Relaxed structures: PbHgSTe

In PbHgSTe, every Pb atom was replaced by Ge or Cd. Each began in the structure of PbHgSTe, and the atoms and the lattice relaxed within its symmetry.

CdHgSTe (P4/mmm), held on the lattice of PbHgSTe, relaxed in PBEsol (VASP):
{"group": "P4/mmm", "cell": {"a": 4.124, "c": 6.331}, "sites": [["Cd", "1d", 0.5, 0.5, 0.5], ["Hg", "1a", 0, 0, 0], ["S", "1b", 0, 0, 0.5], ["Te", "1c", 0.5, 0.5, 0]]}
